Relaxed structures: Ba6NiCu

In Ba6NiCu, every Cu atom was replaced by Mn, Zn, Ag or Au. Each began in the structure of Ba6NiCu, and the atoms and the lattice relaxed within its symmetry.

Ba6NiCu (P-31c), relaxed in PBEsol (our DFT code):
{"group": "P-31c", "cell": {"a": 7.62, "c": 14.595}, "sites": [["Ba", "12i", 0.0035, 0.3243, 0.1219], ["Cu", "2c", "1/3", "2/3", 0.25], ["Ni", "2b", 0, 0, 0]]}

Ba6NiCu (P-31c), relaxed in LDA (VASP):
{"group": "P-31c", "cell": {"a": 7.461, "c": 14.269}, "sites": [["Ba", "12i", 0.001, 0.3243, 0.122], ["Cu", "2c", "1/3", "2/3", 0.25], ["Ni", "2b", 0, 0, 0]]}

Ba6NiCu (P-31c), relaxed in BEEF-vdW (VASP):
{"group": "P-31c", "cell": {"a": 7.863, "c": 15.073}, "sites": [["Ba", "12i", 0.0008, 0.3237, 0.1217], ["Cu", "2c", "1/3", "2/3", 0.25], ["Ni", "2b", 0, 0, 0]]}

Ba6NiCu (P-31c), relaxed in HSE06 (our DFT code):
{"group": "P-31c", "cell": {"a": 7.931, "c": 15.192}, "sites": [["Ba", "12i", 0.0053, 0.3216, 0.121], ["Cu", "2c", "1/3", "2/3", 0.25], ["Ni", "2b", 0, 0, 0]]}

Ba6NiCu (P-31c), relaxed in vdW-DF2 (SIESTA):
{"group": "P-31c", "cell": {"a": 7.822, "c": 14.914}, "sites": [["Ba", "12i", 0.0031, 0.326, 0.6221], ["Cu", "2c", "1/3", "2/3", 0.25], ["Ni", "2b", 0, 0, 0]]}

Ba6NiMn (P-31c), spin-polarized, not the ground state, relaxed in PBEsol (our DFT code):
{"group": "P-31c", "cell": {"a": 7.615, "c": 14.539}, "sites": [["Ba", "12i", 0.002, 0.3224, 0.6223], ["Mn", "2c", "1/3", "2/3", 0.25], ["Ni", "2b", 0, 0, 0]]}

Ba6NiZn (P-31c), relaxed in PBEsol (our DFT code):
{"group": "P-31c", "cell": {"a": 7.69, "c": 14.826}, "sites": [["Ba", "12i", 0.0074, 0.3223, 0.6194], ["Ni", "2b", 0, 0, 0], ["Zn", "2c", "1/3", "2/3", 0.25]]}

Ba6NiZn (P-31c), relaxed in BEEF-vdW (VASP):
{"group": "P-31c", "cell": {"a": 7.936, "c": 15.265}, "sites": [["Ba", "12i", 0.0088, 0.3243, 0.6192], ["Ni", "2b", 0, 0, 0], ["Zn", "2c", "1/3", "2/3", 0.25]]}

Ba6NiAg (P-31c), relaxed in PBEsol (our DFT code):
{"group": "P-31c", "cell": {"a": 7.71, "c": 14.809}, "sites": [["Ag", "2c", "1/3", "2/3", 0.25], ["Ba", "12i", 0.0036, 0.3204, 0.6202], ["Ni", "2b", 0, 0, 0]]}

Ba6NiAg (P-31c), relaxed in BEEF-vdW (VASP):
{"group": "P-31c", "cell": {"a": 7.961, "c": 15.294}, "sites": [["Ag", "2c", "1/3", "2/3", 0.25], ["Ba", "12i", 0.0062, 0.3223, 0.6199], ["Ni", "2b", 0, 0, 0]]}

Ba6NiAu (P-31c), relaxed in PBEsol (our DFT code):
{"group": "P-31c", "cell": {"a": 7.681, "c": 14.697}, "sites": [["Au", "2c", "1/3", "2/3", 0.25], ["Ba", "12i", 0.002, 0.3217, 0.1214], ["Ni", "2b", 0, 0, 0]]}

Ba6NiAu (P-31c), relaxed in LDA (VASP):
{"group": "P-31c", "cell": {"a": 7.529, "c": 14.41}, "sites": [["Au", "2c", "1/3", "2/3", 0.25], ["Ba", "12i", 0.0013, 0.322, 0.6214], ["Ni", "2b", 0, 0, 0]]}

Ba6NiAu (P-31c), relaxed in BEEF-vdW (VASP):
{"group": "P-31c", "cell": {"a": 7.924, "c": 15.159}, "sites": [["Au", "2c", "1/3", "2/3", 0.25], ["Ba", "12i", 0.0007, 0.3217, 0.6211], ["Ni", "2b", 0, 0, 0]]}

Ba6NiAu (P-31c), relaxed in HSE06 (our DFT code):
{"group": "P-31c", "cell": {"a": 7.955, "c": 15.189}, "sites": [["Au", "2c", "1/3", "2/3", 0.25], ["Ba", "12i", 0.0063, 0.3219, 0.1212], ["Ni", "2b", 0, 0, 0]]}

Ba6NiAu (P-31c), relaxed in vdW-DF2 (SIESTA):
{"group": "P-31c", "cell": {"a": 7.888, "c": 15.046}, "sites": [["Au", "2c", "1/3", "2/3", 0.25], ["Ba", "12i", 0.0073, 0.3258, 0.6209], ["Ni", "2b", 0, 0, 0]]}

Ba6NiAu (P-31c), held on the lattice of Ba6NiCu, relaxed in r2SCAN (our DFT code):
{"group": "P-31c", "cell": {"a": 7.848, "c": 15.077}, "sites": [["Au", "2c", "1/3", "2/3", 0.25], ["Ba", "12i", 0.0045, 0.3221, 0.1214], ["Ni", "2b", 0, 0, 0]]}

Ba6NiAu (P-31c), held on the lattice of Ba6NiCu, relaxed in PBEsol (our DFT code):
{"group": "P-31c", "cell": {"a": 7.62, "c": 14.594}, "sites": [["Au", "2c", "1/3", "2/3", 0.25], ["Ba", "12i", 0.0005, 0.3217, 0.6215], ["Ni", "2b", 0, 0, 0]]}
